Relaxed structures: Y2ScInN4

One point defect at a time was put into Y2ScInN4: N vacancy (next to 1 In, 1 Sc and 4 Y); In vacancy. The perfect cell has 32 atoms. Its lattice was held, and the atoms relaxed.

A neutral N vacancy (next to 1 In, 1 Sc and 4 Y) in Y2ScInN4 (Cmmm), 32-atom cell, relaxed in r2SCAN (VASP):
{"group": "Fmm2", "cell": {"a": 6.743, "b": 13.405, "c": 19.057}, "sites": [["In", "4a", 0, 0, 0.2552], ["In", "4a", 0, 0, 0.7488], ["In", "8c", 0, 0.2484, 0.501], ["N", "4a", 0, 0, 0.1215], ["N", "4a", 0, 0, 0.6195], ["N", "4a", 0, 0, 0.8794], ["N", "8c", 0, 0.2497, 0.8708], ["N", "8c", 0, 0.2498, 0.1279], ["N", "16e", 0.2429, 0.1316, 0.7494], ["N", "16e", 0.2462, 0.1195, 0.4986], ["Sc", "4a", 0, 0, 0.5095], ["Sc", "4a", 0, 0, 0.9999], ["Sc", "8c", 0, 0.2492, 0.7484], ["Y", "16e", 0.2445, 0.1273, 0.8736], ["Y", "16e", 0.2477, 0.1254, 0.1258]]}

A neutral N vacancy (next to 1 In, 1 Sc and 4 Y) in Y2ScInN4 (Cmmm), 32-atom cell, relaxed in PBEsol (VASP):
{"group": "Fmm2", "cell": {"a": 6.701, "b": 13.297, "c": 18.94}, "sites": [["In", "4a", 0, 0, 0.256], ["In", "4a", 0, 0, 0.749], ["In", "8c", 0, 0.2486, 0.5011], ["N", "4a", 0, 0, 0.1202], ["N", "4a", 0, 0, 0.6191], ["N", "4a", 0, 0, 0.8799], ["N", "8c", 0, 0.2493, 0.8699], ["N", "8c", 0, 0.2497, 0.1284], ["N", "16e", 0.2438, 0.1321, 0.7494], ["N", "16e", 0.2454, 0.1187, 0.4984], ["Sc", "4a", 0, 0, 0.0001], ["Sc", "4a", 0, 0, 0.5094], ["Sc", "8c", 0, 0.2498, 0.7486], ["Y", "16e", 0.2441, 0.1273, 0.8736], ["Y", "16e", 0.2477, 0.1253, 0.1259]]}

A neutral In vacancy in Y2ScInN4 (Cmmm), 32-atom cell, spin-polarized, relaxed in r2SCAN (VASP):
{"group": "Fmmm", "cell": {"a": 6.743, "b": 13.405, "c": 19.057}, "sites": [["In", "4b", 0, 0, 0.5], ["In", "8c", 0, 0.25, 0.25], ["N", "8i", 0, 0, 0.1403], ["N", "8i", 0, 0, 0.374], ["N", "16k", 0.25, 0.1225, 0.25], ["N", "16m", 0, 0.2496, 0.122], ["N", "16o", 0.2327, 0.1394, 0.5], ["Sc", "8h", 0, 0.2463, 0], ["Sc", "8i", 0, 0, 0.2498], ["Y", "32p", 0.2464, 0.1236, 0.123]]}

A neutral In vacancy in Y2ScInN4 (Cmmm), 32-atom cell, spin-polarized, relaxed in PBEsol (VASP) (doubtful):
{"group": "Fmmm", "cell": {"a": 6.701, "b": 13.297, "c": 18.94}, "sites": [["In", "4b", 0, 0, 0.5], ["In", "8c", 0, 0.25, 0.25], ["N", "8i", 0, 0, 0.14], ["N", "8i", 0, 0, 0.3723], ["N", "16k", 0.25, 0.1219, 0.25], ["N", "16m", 0, 0.2496, 0.1214], ["N", "16o", 0.2327, 0.1394, 0.5], ["Sc", "8h", 0, 0.2461, 0], ["Sc", "8i", 0, 0, 0.2501], ["Y", "32p", 0.2466, 0.1236, 0.1228]]}
